Relaxed structures: Ta3V

Biaxial strain was applied to Ta3V in the (001) plane. Positive strain is tensile. Indices refer to the conventional cell of the ordered crystal (P2/m). On the cubic axes of the simpler crystal in which V and Ta aren't told apart, (001) is of the type {211}. The atoms and the rest of the lattice relaxed, so that the only stress is the imposed one.

Ta3V (P2/m), relaxed in PBEsol:
{"group": "P2/m", "cell": {"a": 2.803, "b": 4.52, "c": 5.329, "beta": 100.13}, "sites": [["Ta", "1a", 0, 0, 0], ["Ta", "2n", 0.2622, 0.5, 0.7435], ["V", "1g", 0.5, 0, 0.5]]}

Ta3V (P2/m), -1.6% biaxial strain in the (001) plane, relaxed in PBEsol:
{"group": "P2/m", "cell": {"a": 2.758, "b": 4.447, "c": 5.424, "beta": 99.91}, "sites": [["Ta", "1a", 0, 0, 0], ["Ta", "2n", 0.2619, 0.5, 0.7424], ["V", "1g", 0.5, 0, 0.5]]}

Ta3V (P2/m), -0.8% biaxial strain in the (001) plane, relaxed in PBEsol:
{"group": "P2/m", "cell": {"a": 2.78, "b": 4.484, "c": 5.377, "beta": 100.03}, "sites": [["Ta", "1a", 0, 0, 0], ["Ta", "2n", 0.2619, 0.5, 0.743], ["V", "1g", 0.5, 0, 0.5]]}

Ta3V (P2/m), +0.8% biaxial strain in the (001) plane, relaxed in PBEsol:
{"group": "P2/m", "cell": {"a": 2.825, "b": 4.556, "c": 5.282, "beta": 100.27}, "sites": [["Ta", "1a", 0, 0, 0], ["Ta", "2n", 0.2631, 0.5, 0.7438], ["V", "1g", 0.5, 0, 0.5]]}

Ta3V (P2/m), +1.6% biaxial strain in the (001) plane, relaxed in PBEsol:
{"group": "P2/m", "cell": {"a": 2.848, "b": 4.592, "c": 5.234, "beta": 100.49}, "sites": [["Ta", "1a", 0, 0, 0], ["Ta", "2n", 0.2646, 0.5, 0.7439], ["V", "1g", 0.5, 0, 0.5]]}

Ta3V (P2/m), +1.6% biaxial strain in the (001) plane, other dimensions held, relaxed in PBEsol:
{"group": "P2/m", "cell": {"a": 2.848, "b": 4.592, "c": 5.332, "beta": 100.3}, "sites": [["Ta", "1a", 0, 0, 0], ["Ta", "2n", 0.2638, 0.5, 0.7438], ["V", "1g", 0.5, 0, 0.5]]}
